Relaxed structures: BaLaNiBiO6

In BaLaNiBiO6, one Bi atom in 4 was replaced by P, Ge or Mo. All runs used one cell of 40 atoms, in which the atoms and the lattice relaxed.

BaLaNiBiO6 (Cm), relaxed in r2SCAN:
{"group": "Cm", "cell": {"a": 9.907, "b": 5.755, "c": 5.83, "beta": 124.46}, "sites": [["Ba", "2a", 0.498, 0.5, 0.9989], ["Bi", "2a", 0.2494, 0.5, 0.2531], ["La", "2a", 0.005, 0.5, 0.5251], ["Ni", "2a", 0.2488, 0, 0.7492], ["O", "2a", 0.0206, 0, 0.4761], ["O", "2a", 0.4831, 0, 0.0787], ["O", "4b", 0.2097, 0.2491, 0.9248], ["O", "4b", 0.2901, 0.2211, 0.5495]]}

BaLaNiBiO6 (Cm), relaxed in r2SCAN+rVV10:
{"group": "Cm", "cell": {"a": 9.877, "b": 5.732, "c": 5.812, "beta": 124.58}, "sites": [["Ba", "2a", 0.4982, 0.5, 0.9995], ["Bi", "2a", 0.2494, 0.5, 0.253], ["La", "2a", 0.0048, 0.5, 0.5233], ["Ni", "2a", 0.2491, 0, 0.7498], ["O", "2a", 0.0205, 0, 0.4767], ["O", "2a", 0.4827, 0, 0.0771], ["O", "4b", 0.2105, 0.2487, 0.9262], ["O", "4b", 0.2892, 0.2215, 0.5489]]}

P substituting for Bi in BaLaNiBiO6 (Cm), 1 in 4, spin-polarized, relaxed in r2SCAN:
40
Lattice="3.3261 5.7202 -4.6823 3.3261 -5.7202 -4.6823 -9.9283 0 -0.0088" pbc="T T T"
Ba -3.254 0 -9.322
O 1.866 0 -9.039
P 3.324 0 -8.167
O 4.821 0 -7.324
La 0.137 0 -7.156
La 4.809 -2.604 -7.124
O 2.718 -1.258 -7.126
O 2.718 1.258 -7.126
La 4.809 2.604 -7.124
O -2.155 -1.325 -6.88
O -2.155 1.325 -6.88
Ni 1.64 -2.898 -5.817
Ni 1.64 2.898 -5.817
Ni -3.243 0 -5.748
O -4.392 -1.54 -5.08
O -4.392 1.54 -5.08
O 0.594 -1.367 -5.025
O 0.594 1.367 -5.025
Ba -1.649 -2.895 -4.664
Ba 3.27 0 -4.748
Ba -1.649 2.895 -4.664
O 0.665 -4.468 -4.593
O -4.089 -4.361 -4.634
O -4.089 4.361 -4.634
O 0.665 4.468 -4.593
O 3.012 -2.868 -4.316
O 3.012 2.868 -4.316
O -2.052 0 -4.119
Bi -4.95 -2.834 -3.498
Bi -0.035 0 -3.519
Bi -4.95 2.834 -3.498
O 1.807 0 -2.583
O -3.128 -2.56 -2.48
O -3.128 2.56 -2.48
O -0.466 -1.612 -2.186
O -5.536 -1.3 -2.223
O -5.536 1.3 -2.223
O -0.466 1.612 -2.186
La -3.399 0 -1.978
Ni -6.698 0 -1.255

P substituting for Bi in BaLaNiBiO6 (Cm), 1 in 4, spin-polarized, relaxed in PBEsol (doubtful):
40
Lattice="3.2794 5.7133 -4.6605 3.2794 -5.7133 -4.6605 -9.8107 0 -0.0241" pbc="T T T"
Ba -3.185 0 -9.325
O 1.76 0 -9.046
P 3.249 0 -8.172
O 4.728 0 -7.323
La 4.737 -2.528 -7.109
O 2.626 -1.241 -7.124
La 0.169 0 -7.133
O 2.626 1.241 -7.124
La 4.737 2.528 -7.109
O -2.257 -1.262 -6.835
O -2.257 1.262 -6.835
Ni 1.624 -2.859 -5.813
Ni -3.19 0 -5.782
Ni 1.624 2.859 -5.813
O -4.29 -1.437 -5.125
O 0.655 -1.414 -5.063
O -4.29 1.437 -5.125
O 0.655 1.414 -5.063
O -3.971 -4.425 -4.668
Ba -1.633 -2.86 -4.665
Ba 3.202 0 -4.694
Ba -1.633 2.86 -4.665
O -3.971 4.425 -4.668
O 0.611 -4.472 -4.594
O 0.611 4.472 -4.594
O 2.866 -2.802 -4.377
O 2.866 2.802 -4.377
O -2.072 0 -4.148
Bi -4.898 -2.824 -3.516
Bi -0.014 0 -3.467
Bi -4.898 2.824 -3.516
O -3.031 -2.584 -2.383
O -3.031 2.584 -2.383
O -7.954 0 -2.342
O -5.502 -1.255 -2.154
O -5.502 1.255 -2.154
O -0.499 -1.699 -2.091
O -0.499 1.699 -2.091
La -3.346 0 -1.985
Ni -6.501 0 -1.171

P substituting for Bi in BaLaNiBiO6 (Cm), 1 in 4, spin-polarized, relaxed in r2SCAN+rVV10:
40
Lattice="3.3159 5.6983 -4.6699 3.3159 -5.6983 -4.6699 -9.8798 0 0.0041" pbc="T T T"
Ba -3.231 0 -9.282
O 1.858 0 -9.013
P 3.321 0 -8.141
O 4.813 0 -7.288
La 4.807 -2.613 -7.097
O 2.706 -1.258 -7.097
La 0.151 0 -7.13
O 2.706 1.258 -7.097
La 4.807 2.613 -7.097
O -2.146 -1.32 -6.857
O -2.146 1.32 -6.857
Ni 1.65 -2.871 -5.806
Ni 1.65 2.871 -5.806
Ni -3.234 0 -5.736
O -4.36 -1.533 -5.053
O -4.36 1.533 -5.053
O 0.598 -1.363 -5.005
O 0.598 1.363 -5.005
Ba 3.263 0 -4.733
O 0.669 -4.45 -4.569
O -4.071 -4.339 -4.628
Ba -1.634 -2.883 -4.647
Ba -1.634 2.883 -4.647
O -4.071 4.339 -4.628
O 0.669 4.45 -4.569
O 3.002 -2.85 -4.311
O 3.002 2.85 -4.311
O -2.043 0 -4.11
Bi -4.921 -2.824 -3.481
Bi -0.033 0 -3.507
Bi -4.921 2.824 -3.481
O 1.803 0 -2.571
O -3.106 -2.561 -2.466
O -3.106 2.561 -2.466
O -0.467 -1.603 -2.175
O -5.507 -1.296 -2.208
O -5.507 1.296 -2.208
O -0.467 1.603 -2.175
La -3.37 0 -1.972
Ni -6.651 0 -1.233

Ge substituting for Bi in BaLaNiBiO6 (Cm), 1 in 4, spin-polarized, relaxed in r2SCAN (doubtful):
40
Lattice="3.3242 5.7252 -4.6949 3.3242 -5.7252 -4.6949 -9.8786 0 0.0217" pbc="T T T"
Ba -3.242 0 -9.325
O 1.593 0 -9.033
Ge 3.336 0 -8.18
O 5.021 0 -7.269
La 0.209 0 -7.051
La 4.84 -2.663 -7.049
O 2.719 -1.386 -7.004
O 2.719 1.386 -7.004
La 4.84 2.663 -7.049
O -2.136 -1.307 -6.891
O -2.136 1.307 -6.891
Ni 1.67 -2.856 -5.827
Ni -3.259 0 -5.843
Ni 1.67 2.856 -5.827
O -4.3 -1.488 -5.007
O 0.65 -1.368 -4.988
O 0.65 1.368 -4.988
O -4.3 1.488 -5.007
O -4.228 -4.236 -4.905
O -4.228 4.236 -4.905
O 0.664 -4.398 -4.736
Ba -1.615 -2.894 -4.668
Ba 3.297 0 -4.717
Ba -1.615 2.894 -4.668
O 0.664 4.398 -4.736
O 2.983 -2.843 -4.318
O 2.983 2.843 -4.318
O -1.995 0 -4.164
Bi -4.915 -2.853 -3.496
Bi -0.01 0 -3.484
Bi -4.915 2.853 -3.496
O -3.073 -2.778 -2.476
O -8.052 0 -2.525
O -3.073 2.778 -2.476
O -0.519 -1.595 -2.167
O -5.45 -1.304 -2.204
O -5.45 1.304 -2.204
O -0.519 1.595 -2.167
La -3.319 0 -2.023
Ni -6.582 0 -1.156

Ge substituting for Bi in BaLaNiBiO6 (Cm), 1 in 4, spin-polarized, relaxed in PBEsol (doubtful):
40
Lattice="3.3124 5.7093 -4.6718 3.3124 -5.7093 -4.6718 -9.806 0 0.0482" pbc="T T T"
Ba -3.145 0 -9.291
O 1.607 0 -9.034
Ge 3.322 0 -8.145
O 5.101 0 -7.225
La 4.822 -2.621 -7.075
La 0.154 0 -7.065
La 4.822 2.621 -7.075
O 2.721 -1.374 -6.98
O 2.721 1.374 -6.98
O -2.196 -1.27 -6.796
O -2.196 1.27 -6.796
Ni 1.672 -2.851 -5.805
Ni -3.257 0 -5.809
Ni 1.672 2.851 -5.805
O -4.243 -1.442 -5.032
O 0.695 -1.403 -5.031
O -4.243 1.442 -5.032
O 0.695 1.403 -5.031
O -4.023 -4.363 -4.743
O 0.709 -4.38 -4.672
Ba 3.245 0 -4.677
O -4.023 4.363 -4.743
O 0.709 4.38 -4.672
Ba -1.603 -2.867 -4.628
Ba -1.603 2.867 -4.628
O 2.903 -2.802 -4.362
O 2.903 2.802 -4.362
O -2.085 0 -4.249
Bi -4.882 -2.836 -3.463
Bi -0.007 0 -3.48
Bi -4.882 2.836 -3.463
O -3.01 -2.663 -2.379
O -3.01 2.663 -2.379
O -7.921 0 -2.334
O -0.537 -1.648 -2.11
O -5.453 -1.254 -2.109
O -5.453 1.254 -2.109
O -0.537 1.648 -2.11
La -3.296 0 -2.005
Ni -6.479 0 -1.11

Ge substituting for Bi in BaLaNiBiO6 (Cm), 1 in 4, spin-polarized, relaxed in r2SCAN+rVV10 (doubtful):
40
Lattice="3.3193 5.7083 -4.6837 3.3193 -5.7083 -4.6837 -9.84 0 0.0387" pbc="T T T"
Ba -3.218 0 -9.275
O 1.587 0 -9.023
Ge 3.342 0 -8.153
O 5.017 0 -7.233
La 4.834 -2.674 -7.032
O 2.701 -1.381 -6.991
La 0.223 0 -7.022
O 2.701 1.381 -6.991
La 4.834 2.674 -7.032
O -2.076 -1.303 -6.867
O -2.076 1.303 -6.867
Ni 1.675 -2.856 -5.803
Ni -3.235 0 -5.803
Ni 1.675 2.856 -5.803
O -4.294 -1.499 -4.979
O 0.644 -1.365 -4.966
O 0.644 1.365 -4.966
O -4.294 1.499 -4.979
O -4.211 -4.225 -4.896
O -4.211 4.225 -4.896
O 0.675 -4.385 -4.708
Ba 3.294 0 -4.716
O 0.675 4.385 -4.708
Ba -1.599 -2.887 -4.647
Ba -1.599 2.887 -4.647
O 2.986 -2.838 -4.294
O 2.986 2.838 -4.294
O -1.985 0 -4.158
Bi -4.888 -2.844 -3.472
Bi -0.003 0 -3.476
Bi -4.888 2.844 -3.472
O -3.059 -2.705 -2.478
O -7.996 0 -2.512
O -3.059 2.705 -2.478
O -0.502 -1.577 -2.158
O -5.437 -1.298 -2.18
O -5.437 1.298 -2.18
O -0.502 1.577 -2.158
La -3.299 0 -2.016
Ni -6.553 0 -1.138

Mo substituting for Bi in BaLaNiBiO6 (Cm), 1 in 4, spin-polarized, relaxed in r2SCAN (doubtful):
40
Lattice="3.3489 5.7777 -4.7426 3.3489 -5.7777 -4.7426 -9.9749 0 0.0054" pbc="T T T"
Ba -3.251 0 -9.45
O 1.578 0 -9.022
Mo 3.39 0 -8.241
O 5.078 0 -7.416
O 2.827 -1.412 -7.086
La 0.002 0 -7.062
O 2.827 1.412 -7.086
La -4.976 -2.937 -7.018
La -4.976 2.937 -7.018
O -2.12 -1.301 -6.949
O -2.12 1.301 -6.949
Ni 1.666 -2.926 -5.883
Ni -3.3 0 -5.92
Ni 1.666 2.926 -5.883
O -4.395 -1.51 -5.145
O 0.595 -1.373 -5.084
O 0.595 1.373 -5.084
O -4.395 1.51 -5.145
O -4.276 -4.312 -4.999
O -4.276 4.312 -4.999
O 0.621 -4.476 -4.846
Ba 3.323 0 -4.755
O 0.621 4.476 -4.846
Ba -1.648 -2.896 -4.726
Ba -1.648 2.896 -4.726
O 2.947 -2.876 -4.302
O 2.947 2.876 -4.302
O -2.051 0 -4.204
Bi -0.028 0 -3.551
Bi -4.967 -2.865 -3.539
Bi -4.967 2.865 -3.539
O -8.124 0 -2.59
O -3.086 -2.696 -2.539
O -3.086 2.696 -2.539
O -0.466 -1.591 -2.185
O -5.543 -1.3 -2.189
La -3.399 0 -2.158
O -5.543 1.3 -2.189
O -0.466 1.591 -2.185
Ni -6.644 0 -1.174

Mo substituting for Bi in BaLaNiBiO6 (Cm), 1 in 4, spin-polarized, relaxed in PBEsol:
40
Lattice="3.2994 5.7204 -4.7586 3.2994 -5.7204 -4.7586 -9.8354 0 -0.0002" pbc="T T T"
O 1.508 0 -9.079
Mo 3.348 0 -8.291
O 5.04 0 -7.526
O 2.806 -1.401 -7.14
La -0.007 0 -7.097
O 2.806 1.401 -7.14
La -4.894 -2.911 -7.033
La -4.894 2.911 -7.033
O -2.17 -1.264 -6.915
O -2.17 1.264 -6.915
Ni -3.259 0 -5.987
Ni 1.637 -2.878 -5.906
Ni 1.637 2.878 -5.906
O -4.323 -1.426 -5.256
O -4.323 1.426 -5.256
O 0.651 -1.399 -5.199
O 0.651 1.399 -5.199
O -4.144 -4.322 -5.021
O -4.144 4.322 -5.021
O 0.585 -4.429 -4.906
O 0.585 4.429 -4.906
Ba 3.221 0 -4.79
Ba -1.624 -2.859 -4.746
Ba -1.624 2.859 -4.746
O 2.82 -2.809 -4.365
O 2.82 2.809 -4.365
O -2.107 0 -4.244
Bi -4.902 -2.823 -3.562
Bi -4.902 2.823 -3.562
Bi -0.046 0 -3.548
O -2.98 -2.694 -2.48
O -2.98 2.694 -2.48
O -7.917 0 -2.444
O -0.5 -1.64 -2.077
O -5.505 -1.267 -2.125
La -3.333 0 -2.142
O -5.505 1.267 -2.125
O -0.5 1.64 -2.077
Ni -6.521 0 -1.166
Ba -9.79 0 -0.007

Mo substituting for Bi in BaLaNiBiO6 (Cm), 1 in 4, spin-polarized, relaxed in r2SCAN+rVV10 (doubtful):
40
Lattice="3.3467 5.7581 -4.7297 3.3467 -5.7581 -4.7297 -9.9315 0 0.0315" pbc="T T T"
Ba -3.218 0 -9.392
O 1.596 0 -9.011
Mo 3.398 0 -8.211
O 5.079 0 -7.376
O 2.818 -1.409 -7.058
O 2.818 1.409 -7.058
La -4.934 -2.934 -6.974
La 0.028 0 -7.049
La -4.934 2.934 -6.974
O -2.087 -1.303 -6.914
O -2.087 1.303 -6.914
Ni 1.678 -2.908 -5.86
Ni -3.273 0 -5.872
Ni 1.678 2.908 -5.86
O -4.372 -1.513 -5.103
O 0.606 -1.367 -5.062
O 0.606 1.367 -5.062
O -4.372 1.513 -5.103
O -4.252 -4.288 -4.941
O -4.252 4.288 -4.941
O 0.64 -4.455 -4.817
O 0.64 4.455 -4.817
Ba -1.627 -2.886 -4.701
Ba 3.32 0 -4.736
Ba -1.627 2.886 -4.701
O 2.955 -2.871 -4.287
O 2.955 2.871 -4.287
O -2.043 0 -4.19
Bi -4.937 -2.856 -3.508
Bi -0.019 0 -3.539
Bi -4.937 2.856 -3.508
O -8.076 0 -2.563
O -3.065 -2.685 -2.532
O -3.065 2.685 -2.532
O -0.461 -1.584 -2.182
O -5.511 -1.306 -2.18
O -5.511 1.306 -2.18
O -0.461 1.584 -2.182
La -3.377 0 -2.149
Ni -6.606 0 -1.131
